Relaxed structures: Ge2Si3C2

Hydrostatic pressure was applied to Ge2Si3C2. The atoms and the lattice relaxed at each pressure.

Ge2Si3C2 (R3m), relaxed in r2SCAN+SOC:
{"group": "R3m", "cell": {"a": 3.442, "c": 61.285}, "sites": [["C", "3a", 0, 0, 0.2167], ["C", "3a", 0, 0, 0.4715], ["C", "3a", 0, 0, 0.6353], ["C", "3a", 0, 0, 0.9259], ["Ge", "3a", 0, 0, 0.3497], ["Ge", "3a", 0, 0, 0.6027], ["Ge", "3a", 0, 0, 0.7942], ["Ge", "3a", 0, 0, 0.8936], ["Si", "3a", 0, 0, 0.0342], ["Si", "3a", 0, 0, 0.072], ["Si", "3a", 0, 0, 0.1859], ["Si", "3a", 0, 0, 0.311], ["Si", "3a", 0, 0, 0.5023], ["Si", "3a", 0, 0, 0.7551]]}

Ge2Si3C2 (R3m), at 2 GPa, relaxed in r2SCAN:
{"group": "R3m", "cell": {"a": 3.417, "c": 61.135}, "sites": [["C", "3a", 0, 0, 0.0741], ["C", "3a", 0, 0, 0.3647], ["C", "3a", 0, 0, 0.5285], ["C", "3a", 0, 0, 0.7832], ["Ge", "3a", 0, 0, 0.1063], ["Ge", "3a", 0, 0, 0.2058], ["Ge", "3a", 0, 0, 0.3973], ["Ge", "3a", 0, 0, 0.6505], ["Si", "3a", 0, 0, 0.2448], ["Si", "3a", 0, 0, 0.4978], ["Si", "3a", 0, 0, 0.6891], ["Si", "3a", 0, 0, 0.814], ["Si", "3a", 0, 0, 0.9281], ["Si", "3a", 0, 0, 0.9658]]}

Ge2Si3C2 (R3m), at 2 GPa, relaxed in PBEsol:
{"group": "R3m", "cell": {"a": 3.362, "c": 61.934}, "sites": [["C", "3a", 0, 0, 0.0744], ["C", "3a", 0, 0, 0.3655], ["C", "3a", 0, 0, 0.5279], ["C", "3a", 0, 0, 0.783], ["Ge", "3a", 0, 0, 0.1062], ["Ge", "3a", 0, 0, 0.205], ["Ge", "3a", 0, 0, 0.3977], ["Ge", "3a", 0, 0, 0.6518], ["Si", "3a", 0, 0, 0.2436], ["Si", "3a", 0, 0, 0.4976], ["Si", "3a", 0, 0, 0.6902], ["Si", "3a", 0, 0, 0.8133], ["Si", "3a", 0, 0, 0.9284], ["Si", "3a", 0, 0, 0.9654]]}

Ge2Si3C2 (R3m), at 2 GPa, relaxed in r2SCAN+SOC:
{"group": "R3m", "cell": {"a": 3.417, "c": 61.128}, "sites": [["C", "3a", 0, 0, 0.0741], ["C", "3a", 0, 0, 0.3647], ["C", "3a", 0, 0, 0.5285], ["C", "3a", 0, 0, 0.7832], ["Ge", "3a", 0, 0, 0.1063], ["Ge", "3a", 0, 0, 0.2058], ["Ge", "3a", 0, 0, 0.3973], ["Ge", "3a", 0, 0, 0.6505], ["Si", "3a", 0, 0, 0.2448], ["Si", "3a", 0, 0, 0.4978], ["Si", "3a", 0, 0, 0.6891], ["Si", "3a", 0, 0, 0.814], ["Si", "3a", 0, 0, 0.9281], ["Si", "3a", 0, 0, 0.9658]]}

Ge2Si3C2 (R3m), at 2 GPa, relaxed in HSE06:
{"group": "R3m", "cell": {"a": 3.414, "c": 61.011}, "sites": [["C", "3a", 0, 0, 0.2168], ["C", "3a", 0, 0, 0.4714], ["C", "3a", 0, 0, 0.6352], ["C", "3a", 0, 0, 0.9259], ["Ge", "3a", 0, 0, 0.3495], ["Ge", "3a", 0, 0, 0.6026], ["Ge", "3a", 0, 0, 0.7944], ["Ge", "3a", 0, 0, 0.8936], ["Si", "3a", 0, 0, 0.0343], ["Si", "3a", 0, 0, 0.0721], ["Si", "3a", 0, 0, 0.1859], ["Si", "3a", 0, 0, 0.3108], ["Si", "3a", 0, 0, 0.5023], ["Si", "3a", 0, 0, 0.7553]]}

Ge2Si3C2 (R3m), at 4 GPa, relaxed in r2SCAN:
{"group": "R3m", "cell": {"a": 3.396, "c": 60.953}, "sites": [["C", "3a", 0, 0, 0.074], ["C", "3a", 0, 0, 0.3647], ["C", "3a", 0, 0, 0.5286], ["C", "3a", 0, 0, 0.7831], ["Ge", "3a", 0, 0, 0.1063], ["Ge", "3a", 0, 0, 0.2058], ["Ge", "3a", 0, 0, 0.3973], ["Ge", "3a", 0, 0, 0.6506], ["Si", "3a", 0, 0, 0.2447], ["Si", "3a", 0, 0, 0.4979], ["Si", "3a", 0, 0, 0.6891], ["Si", "3a", 0, 0, 0.8139], ["Si", "3a", 0, 0, 0.9282], ["Si", "3a", 0, 0, 0.9658]]}

Ge2Si3C2 (R3m), at 4 GPa, relaxed in PBEsol:
{"group": "R3m", "cell": {"a": 3.337, "c": 61.834}, "sites": [["C", "3a", 0, 0, 0.2171], ["C", "3a", 0, 0, 0.4721], ["C", "3a", 0, 0, 0.6345], ["C", "3a", 0, 0, 0.9256], ["Ge", "3a", 0, 0, 0.348], ["Ge", "3a", 0, 0, 0.6022], ["Ge", "3a", 0, 0, 0.795], ["Ge", "3a", 0, 0, 0.8938], ["Si", "3a", 0, 0, 0.0347], ["Si", "3a", 0, 0, 0.0715], ["Si", "3a", 0, 0, 0.1868], ["Si", "3a", 0, 0, 0.3097], ["Si", "3a", 0, 0, 0.5023], ["Si", "3a", 0, 0, 0.7566]]}

Ge2Si3C2 (R3m), at 4 GPa, relaxed in r2SCAN+SOC:
{"group": "R3m", "cell": {"a": 3.396, "c": 60.949}, "sites": [["C", "3a", 0, 0, 0.2169], ["C", "3a", 0, 0, 0.4714], ["C", "3a", 0, 0, 0.6353], ["C", "3a", 0, 0, 0.926], ["Ge", "3a", 0, 0, 0.3494], ["Ge", "3a", 0, 0, 0.6027], ["Ge", "3a", 0, 0, 0.7942], ["Ge", "3a", 0, 0, 0.8937], ["Si", "3a", 0, 0, 0.0342], ["Si", "3a", 0, 0, 0.0718], ["Si", "3a", 0, 0, 0.1861], ["Si", "3a", 0, 0, 0.3109], ["Si", "3a", 0, 0, 0.5022], ["Si", "3a", 0, 0, 0.7553]]}

Ge2Si3C2 (R3m), at 4 GPa, relaxed in HSE06:
{"group": "R3m", "cell": {"a": 3.39, "c": 60.904}, "sites": [["C", "3a", 0, 0, 0.2169], ["C", "3a", 0, 0, 0.4715], ["C", "3a", 0, 0, 0.6352], ["C", "3a", 0, 0, 0.9259], ["Ge", "3a", 0, 0, 0.3493], ["Ge", "3a", 0, 0, 0.6026], ["Ge", "3a", 0, 0, 0.7944], ["Ge", "3a", 0, 0, 0.8936], ["Si", "3a", 0, 0, 0.0343], ["Si", "3a", 0, 0, 0.0719], ["Si", "3a", 0, 0, 0.1861], ["Si", "3a", 0, 0, 0.3107], ["Si", "3a", 0, 0, 0.5022], ["Si", "3a", 0, 0, 0.7554]]}

Ge2Si3C2 (R3m), at 6 GPa, relaxed in r2SCAN:
{"group": "R3m", "cell": {"a": 3.376, "c": 60.793}, "sites": [["C", "3a", 0, 0, 0.2169], ["C", "3a", 0, 0, 0.4714], ["C", "3a", 0, 0, 0.6353], ["C", "3a", 0, 0, 0.926], ["Ge", "3a", 0, 0, 0.3492], ["Ge", "3a", 0, 0, 0.6027], ["Ge", "3a", 0, 0, 0.7942], ["Ge", "3a", 0, 0, 0.8938], ["Si", "3a", 0, 0, 0.0342], ["Si", "3a", 0, 0, 0.0717], ["Si", "3a", 0, 0, 0.1862], ["Si", "3a", 0, 0, 0.3108], ["Si", "3a", 0, 0, 0.5021], ["Si", "3a", 0, 0, 0.7554]]}

Ge2Si3C2 (R3m), at 6 GPa, relaxed in PBEsol:
{"group": "R3m", "cell": {"a": 3.312, "c": 61.772}, "sites": [["C", "3a", 0, 0, 0.2172], ["C", "3a", 0, 0, 0.4721], ["C", "3a", 0, 0, 0.6344], ["C", "3a", 0, 0, 0.9256], ["Ge", "3a", 0, 0, 0.3477], ["Ge", "3a", 0, 0, 0.6022], ["Ge", "3a", 0, 0, 0.795], ["Ge", "3a", 0, 0, 0.8939], ["Si", "3a", 0, 0, 0.0349], ["Si", "3a", 0, 0, 0.0715], ["Si", "3a", 0, 0, 0.1869], ["Si", "3a", 0, 0, 0.3096], ["Si", "3a", 0, 0, 0.5022], ["Si", "3a", 0, 0, 0.7568]]}

Ge2Si3C2 (R3m), at 6 GPa, relaxed in r2SCAN+SOC:
{"group": "R3m", "cell": {"a": 3.375, "c": 60.811}, "sites": [["C", "3a", 0, 0, 0.074], ["C", "3a", 0, 0, 0.3647], ["C", "3a", 0, 0, 0.5286], ["C", "3a", 0, 0, 0.7831], ["Ge", "3a", 0, 0, 0.1062], ["Ge", "3a", 0, 0, 0.2058], ["Ge", "3a", 0, 0, 0.3973], ["Ge", "3a", 0, 0, 0.6508], ["Si", "3a", 0, 0, 0.2445], ["Si", "3a", 0, 0, 0.4979], ["Si", "3a", 0, 0, 0.6892], ["Si", "3a", 0, 0, 0.8138], ["Si", "3a", 0, 0, 0.9283], ["Si", "3a", 0, 0, 0.9658]]}

Ge2Si3C2 (R3m), at 6 GPa, relaxed in HSE06:
{"group": "R3m", "cell": {"a": 3.369, "c": 60.786}, "sites": [["C", "3a", 0, 0, 0.0741], ["C", "3a", 0, 0, 0.3648], ["C", "3a", 0, 0, 0.5286], ["C", "3a", 0, 0, 0.783], ["Ge", "3a", 0, 0, 0.1063], ["Ge", "3a", 0, 0, 0.2057], ["Ge", "3a", 0, 0, 0.3974], ["Ge", "3a", 0, 0, 0.6508], ["Si", "3a", 0, 0, 0.2445], ["Si", "3a", 0, 0, 0.4979], ["Si", "3a", 0, 0, 0.6893], ["Si", "3a", 0, 0, 0.8138], ["Si", "3a", 0, 0, 0.9282], ["Si", "3a", 0, 0, 0.9657]]}
